Crystal record: Ho2TbCr2Ge2 (Pbcm)

The starting structure is that of Ho3Rh2Ge2 (Pbcm), with the Ho on one of its sites replaced by Tb, and Rh replaced by Cr.

VASP relaxed the atoms and the lattice in PBE, with PBE PAW potentials (Cr_pv, Ge_d, Tb_3, Ho_3), a 520 eV cutoff, Gaussian smearing of 0.1 eV and 4×4×2 k-points along the computed cell's own vectors. The spins are collinear and spin–orbit coupling is left out, so no moment has an orbital part. An atom's moment is the part within a sphere round it, so the atoms' moments needn't add up to the cell's. In a test, such moments on V to Ni lay typically 0.2 to 0.4 μB from measured ordered moments. In a test, a search of spin orders like the one below ended with antiparallel spins for three in four known antiferromagnets, and with parallel ones for seven in eight ferromagnets.

Computing times, on virtual CPUs of a shared Intel Xeon server
Method | k-points | Work | Runs | Total CPU time
PBE (VASP) | 4×4×2 | 1 cell of 28 atoms, relaxed | 16 | 41 h
A total includes any relaxation, mostly from another method's geometry, and further runs for band edges, spin states, other properties or references, whose cells and meshes can differ.

The 4f electrons of Tb are frozen in the core, as in Tb³⁺, so no computed moment includes theirs. By Hund's rules the free ion has 9 μB, from spin and orbit together, and a crystal's field can lower that. The 4f electrons of Ho are frozen in the core, as in Ho³⁺, so no computed moment includes theirs. By Hund's rules the free ion has 10 μB, from spin and orbit together, and a crystal's field can lower that. The PBE formation energy is against the pure elements, each relaxed by the same method, and has no fitted corrections. In a test on known compounds, such values lay typically 0.05 eV per atom from measured enthalpies, and over 0.18 in one case of ten. It doesn't show whether the crystal is stable against other compounds.

The crystal is orthorhombic (Pbcm). Its 28-atom cell in JSON:
{"lattice_angstrom": [[6.1322, 0.0, 0.0], [0.0, 7.4432, 0.0], [0.0, 0.0, 13.185]], "species": ["Cr", "Cr", "Cr", "Cr", "Cr", "Cr", "Cr", "Cr", "Ge", "Ge", "Ge", "Ge", "Ge", "Ge", "Ge", "Ge", "Tb", "Tb", "Tb", "Tb", "Ho", "Ho", "Ho", "Ho", "Ho", "Ho", "Ho", "Ho"], "fractional": [[0.3959, 0.0633, 0.0777], [0.6041, 0.9367, 0.9223], [0.6041, 0.9367, 0.5777], [0.6041, 0.5633, 0.4223], [0.3959, 0.0633, 0.4223], [0.3959, 0.4367, 0.5777], [0.3959, 0.4367, 0.9223], [0.6041, 0.5633, 0.0777], [0.1615, 0.1203, 0.25], [0.8385, 0.8797, 0.75], [0.8385, 0.6203, 0.25], [0.1615, 0.3797, 0.75], [0.7214, 0.25, 0.0], [0.2786, 0.75, 0.0], [0.2786, 0.75, 0.5], [0.7214, 0.25, 0.5], [0.6176, 0.2707, 0.25], [0.3824, 0.7293, 0.75], [0.3824, 0.7707, 0.25], [0.6176, 0.2293, 0.75], [0.1113, 0.414, 0.1086], [0.8887, 0.586, 0.8914], [0.8887, 0.586, 0.6086], [0.8887, 0.914, 0.3914], [0.1113, 0.414, 0.3914], [0.1113, 0.086, 0.6086], [0.1113, 0.086, 0.8914], [0.8887, 0.914, 0.1086]]}

Spin moments in μB, without the 4f electrons of Tb and Ho, in the same order of atoms:
PBE: −2.98 2.98 −2.98 −2.98 2.98 2.98 −2.98 2.98 0.00 0.00 0.00 0.00 −0.02 0.02 −0.02 0.02 0.00 0.00 0.00 0.00 −0.04 0.04 −0.04 −0.04 0.04 0.04 −0.04 0.04

Property | Method and value
Net spin moment of the 28-atom cell, without the 4f electrons of Tb and Ho | PBE gives 0.01 μB
Formation energy | PBE gives −0.307 eV/atom
Volume | PBE gives 21.49 Å³ per atom

In PBE the state given has antiparallel spins that cancel, and no gap or one of under 0.1 eV. Its spins started with sizes of 3 μB on Cr. The crystal was first relaxed from a start with parallel spins, and two other patterns of signs were then tried at that geometry. The lower lay 64 meV per atom of Cr below the first state, so it was relaxed in its turn and is the one given. The first had parallel spins, with a net moment of 21.55 μB for this cell. An order that wasn't tried may lie lower. The relaxation kept the symmetry of the atoms and their starting spins. Any distortions of under 0.02 Å were then averaged out.